Monoclinic Sr2PbBaHF7 from first principles

This crystal was built from Sr3CaHF7 (Amm2; itself made from SrF2 by substitution) by replacing Ca by Ba, then replacing 33.3% of the Sr by Pb in an ordered pattern.

We optimised the atoms and lattice with plane-wave PBEsol in GPAW, keeping the symmetry. We then ran the hybrid HSE03 (VASP) and LAK (VASP) on the result. For comparison we relaxed it with the machine-learned potential SevenNet-0.

Computing times, on virtual CPUs of a shared server
Method | k-points | One run
PBEsol (GPAW) | 6×4×4 | 4.2 min on 2 CPUs
LAK (VASP) | 6×4×4 | not given
HSE03 (VASP) | 4×2×2 | not given
SevenNet-0 | n/a | under 1 s on 1 CPU
One run is the wall time to compute the 12-atom cell from scratch, at fixed geometry with those k-points, plus any analysis of its bands, orbitals and charges, which differs between methods.

Spin-orbit coupling is left out of the properties listed below, though the crystal holds Pb. In PBEsol, the conduction edge lies off the points of symmetry and was only roughly located, which at times puts the electron mass 10% or more off.

The crystal is monoclinic (Pm). Its primitive cell in fractional coordinates:
a, b, c = 4.186, 7.302, 7.136 Å; α, β, γ = 70.61°, 90°, 90°
H 0 0.6262 0.6555
F 0.5 0.8777 0.3801
F 0.5 0.6455 0.1024
F 0 0.8795 0.8687
F 0 0.3569 0.3929
F 0 0.1071 0.1273
F 0.5 0.3699 0.8791
F 0.5 0.112 0.6295
Ba 0.5 0.4978 0.4923
Pb 0 0.5182 0.9753
Sr 0.5 0.0038 0.9998
Sr 0 0.0053 0.497

Ba has 6 F at 2.54 to 2.66 and 2 H at 2.71 Å.

Property | Method and value
Band gap (eV) | PBEsol gives 3.79, HSE03 gives 4.84, LAK gives 4.24
Formation energy (eV/atom) | PBEsol gives −3.110, SevenNet-0 gives −3.115
Volume per atom (Å³) | PBEsol gives 17.15, SevenNet-0 gives 18.00
Bulk modulus (GPa) | SevenNet-0 gives 51
Harmonic-mean electron mass (m_e) | PBEsol gives 0.953

In PBEsol the gap is indirect; the valence edge is mainly F p, Pb s and H s.

At 0 K, SevenNet-0 finds no imaginary vibration in a supercell of 24 atoms. Its PBEsol energy of mixing from Sr3BaHF7 and Pb3BaHF7 in the Amm2 structure is −13 meV/atom.